Computed properties of CaPb2 (Pnma)

CaPb2 was modelled from BaSi2 (Pnma) by replacing Si by Pb, then replacing Ba by Ca.

How was it computed?
Structure relaxed by r2SCAN in our DFT code. Relaxed separately: the hybrid HSE06 (our DFT code), PBEsol (our DFT code) and the machine-learned potential PET-MAD-S 1.6.

Computing times, on virtual CPUs of a shared AMD EPYC server
Method | k-points | One run
r2SCAN (our DFT code) | 3×4×3 | 2.3 min on 4 CPUs
PBEsol (our DFT code) | 3×4×3 | 94 s on 2 CPUs
MS-PBEl (VASP) | 3×4×3 | not given
HSE06 (our DFT code) | 3×4×3 | 95 s on 16 CPUs
HISS (our DFT code) | 3×4×3 | 2.2 min on 12 CPUs
PET-MAD-S 1.6 | n/a | under 1 s on 1 CPU
One run is the wall time to compute the 24-atom cell from scratch, at fixed geometry with those k-points, plus any analysis of its bands, orbitals and charges, which differs between methods.

Where are the atoms?
data_CaPb2
_symmetry_space_group_name_H-M 'Pnma'
_symmetry_Int_Tables_number 62
_cell_length_a 9.193
_cell_length_b 6.966
_cell_length_c 11.597
_cell_angle_alpha 90
_cell_angle_beta 90
_cell_angle_gamma 90
loop_
_atom_site_label
_atom_site_fract_x
_atom_site_fract_y
_atom_site_fract_z
Pb1 0.1711 0.25 0.5725
Pb2 0.4753 0.25 0.372
Pb3 0.1772 0.0127 0.3447
Ca1 0.0131 0.25 0.8392
Ca2 0.3489 0.25 0.0957

What does the calculation predict?
Formation energy (eV/atom): r2SCAN gives −0.440, HSE06 gives −0.371, PBEsol gives −0.374, PET-MAD-S 1.6 gives −0.433
Volume per atom (Å³): r2SCAN gives 30.94, HSE06 gives 31.27, PBEsol gives 29.75, PET-MAD-S 1.6 gives 30.84
Bulk modulus (GPa): PET-MAD-S 1.6 gives 35

It has no band gap in r2SCAN. It has none in HSE06 or HISS either.

What is known of its stability?
At 0 K, PET-MAD-S 1.6 finds no imaginary vibration in a supercell of 48 atoms.